Relaxed structures: CdZnSnSe4

In CdZnSnSe4, every Sn atom was replaced by Ti, Hf or Pb. Each began in the structure of CdZnSnSe4, and the atoms and the lattice relaxed within its symmetry.

CdZnSnSe4 (I-4), relaxed in PBEsol (VASP):
{"group": "I-4", "cell": {"a": 5.762, "c": 11.14}, "sites": [["Cd", "2a", 0, 0, 0], ["Se", "8g", 0.2272, 0.2589, 0.3551], ["Sn", "2b", 0, 0, 0.5], ["Zn", "2d", 0, 0.5, 0.75]]}

CdZnTiSe4 (I-4), relaxed in HSE06 (VASP):
{"group": "I-4", "cell": {"a": 5.793, "c": 11.204}, "sites": [["Cd", "2a", 0, 0, 0], ["Se", "8g", 0.2254, 0.2338, 0.3683], ["Ti", "2b", 0, 0, 0.5], ["Zn", "2d", 0, 0.5, 0.75]]}

CdZnTiSe4 (I-4), relaxed in PBEsol (VASP):
{"group": "I-4", "cell": {"a": 5.69, "c": 11.02}, "sites": [["Cd", "2a", 0, 0, 0], ["Se", "8g", 0.22, 0.2425, 0.3636], ["Ti", "2b", 0, 0, 0.5], ["Zn", "2d", 0, 0.5, 0.75]]}

CdZnHfSe4 (I-4), relaxed in PBEsol (VASP):
{"group": "I-4", "cell": {"a": 5.797, "c": 11.235}, "sites": [["Cd", "2a", 0, 0, 0], ["Hf", "2b", 0, 0, 0.5], ["Se", "8g", 0.2325, 0.2482, 0.3613], ["Zn", "2d", 0, 0.5, 0.75]]}

CdZnHfSe4 (I-4), relaxed in r2SCAN (VASP):
{"group": "I-4", "cell": {"a": 5.9, "c": 11.313}, "sites": [["Cd", "2a", 0, 0, 0], ["Hf", "2b", 0, 0, 0.5], ["Se", "8g", 0.2379, 0.2404, 0.3644], ["Zn", "2d", 0, 0.5, 0.75]]}

CdZnPbSe4 (I-4), relaxed in PBEsol (VASP):
{"group": "I-4", "cell": {"a": 5.821, "c": 11.19}, "sites": [["Cd", "2a", 0, 0, 0], ["Pb", "2b", 0, 0, 0.5], ["Se", "8g", 0.2336, 0.7351, 0.1491], ["Zn", "2d", 0, 0.5, 0.75]]}

CdZnPbSe4 (I-4), relaxed in r2SCAN (VASP):
{"group": "I-4", "cell": {"a": 5.909, "c": 11.337}, "sites": [["Cd", "2a", 0, 0, 0], ["Pb", "2b", 0, 0, 0.5], ["Se", "8g", 0.2402, 0.258, 0.3547], ["Zn", "2d", 0, 0.5, 0.75]]}

CdZnPbSe4 (I-4), held on the lattice of CdZnSnSe4, relaxed in HSE06 (VASP):
{"group": "I-4", "cell": {"a": 5.854, "c": 11.333}, "sites": [["Cd", "2a", 0, 0, 0], ["Pb", "2b", 0, 0, 0.5], ["Se", "8g", 0.2361, 0.2594, 0.3555], ["Zn", "2d", 0, 0.5, 0.75]]}

CdZnPbSe4 (I-4), held on the lattice of CdZnSnSe4, relaxed in PBEsol (VASP):
{"group": "I-4", "cell": {"a": 5.762, "c": 11.14}, "sites": [["Cd", "2a", 0, 0, 0], ["Pb", "2b", 0, 0, 0.5], ["Se", "8g", 0.2301, 0.7322, 0.1504], ["Zn", "2d", 0, 0.5, 0.75]]}

CdZnPbSe4 (I-4), held on the lattice of CdZnSnSe4, relaxed in r2SCAN (VASP):
{"group": "I-4", "cell": {"a": 5.841, "c": 11.276}, "sites": [["Cd", "2a", 0, 0, 0], ["Pb", "2b", 0, 0, 0.5], ["Se", "8g", 0.2371, 0.2618, 0.3533], ["Zn", "2d", 0, 0.5, 0.75]]}
